CoSnO3 (R-3)

The starting structure is Materials Project mp-761574.

Method
VASP relaxed the atoms and the lattice in PBE+U, with PBE PAW potentials (O, Co, Sn_d), a 520 eV cutoff, Gaussian smearing of 0.05 eV, U = 3.32 eV on Co d and 5×5×5 k-points along the computed cell's own vectors. r2SCAN was run once at that geometry, with no U, from the same starting spins. The spins are collinear and spin–orbit coupling is left out, so no moment has an orbital part. An atom's moment is the part within a sphere round it, so the atoms' moments needn't add up to the cell's. In a test, such moments on V to Ni lay typically 0.2 to 0.4 μB from measured ordered moments. In a test, a search of spin orders like the one below ended with antiparallel spins for three in four known antiferromagnets, and with parallel ones for seven in eight ferromagnets.

Computing times, on virtual CPUs of a shared Intel Xeon server
Method | k-points | Work | Runs | Total CPU time
PBE+U (VASP) | 5×5×5 | 1 cell of 20 atoms, relaxed | 7 | 94 min
r2SCAN (VASP) | 5×5×5 | 1 cell of 20 atoms, fixed geometry | 1 | 49 min
A total includes any relaxation, mostly from another method's geometry, and further runs for band edges, spin states, other properties or references, whose cells and meshes can differ.

The PBE+U formation energy is against the pure elements, each relaxed by the same method but with no U on Co. It includes the fitted corrections of Wang et al. (2021) that the Materials Project uses: −0.687 eV for each O and −1.638 eV for each Co. In a test on known compounds, such values lay typically 0.05 eV per atom from measured enthalpies, and over 0.18 in one case of ten. It doesn't show whether the crystal is stable against other compounds.

Structure
The crystal is trigonal (R-3). Its 20-atom cell in fractional coordinates:
a, b, c = 5.358, 5.358, 9.974 Å; α, β, γ = 74.42°, 74.42°, 60°
O 0.0776 0.6789 0.8732
O 0.6789 0.3702 0.8732
O 0.1298 0.4224 0.6268
O 0.3702 0.0776 0.8732
O 0.8211 0.1298 0.6268
O 0.4224 0.8211 0.6268
O 0.5776 0.1789 0.3732
O 0.1789 0.8702 0.3732
O 0.6298 0.9224 0.1268
O 0.8702 0.5776 0.3732
O 0.3211 0.6298 0.1268
O 0.9224 0.3211 0.1268
Co 0.6795 0.6795 0.9614
Co 0.8205 0.8205 0.5386
Co 0.1795 0.1795 0.4614
Co 0.3205 0.3205 0.0386
Sn 0.5738 0.5738 0.2787
Sn 0.9262 0.9262 0.2213
Sn 0.0738 0.0738 0.7787
Sn 0.4262 0.4262 0.7213

Spin moments in μB, in the same order of atoms:
PBE+U: 0.05 0.05 −0.05 0.05 −0.05 −0.05 −0.05 −0.05 0.05 −0.05 0.05 0.05 2.73 −2.73 −2.73 2.73 0.00 0.00 0.00 0.00
r2SCAN: 0.06 0.06 −0.06 0.06 −0.06 −0.06 −0.06 −0.06 0.06 −0.06 0.06 0.06 2.70 −2.70 −2.70 2.70 0.00 0.00 0.00 0.00

Results
Property | Method and value
Net spin moment of the 20-atom cell | PBE+U gives 0.00 μB, r2SCAN gives 0.00 μB
Formation energy | PBE+U gives −1.750 eV/atom
Volume | PBE+U gives 11.79 Å³ per atom

In PBE+U the state given has antiparallel spins that cancel, and a gap at the computed k-points. Its spins started with sizes of 4 μB on Co. The cell was doubled to hold this order. The crystal was first relaxed from a start with parallel spins, and two other patterns of signs were then tried at that geometry. The lower lay 5 meV per atom of Co below the first state, so it was relaxed in its turn and is the one given. The first had parallel spins, with a net moment of 12.00 μB for this cell. So small a difference leaves the true order open. The relaxation kept the symmetry of the atoms and their starting spins. Any distortions of under 0.02 Å were then averaged out.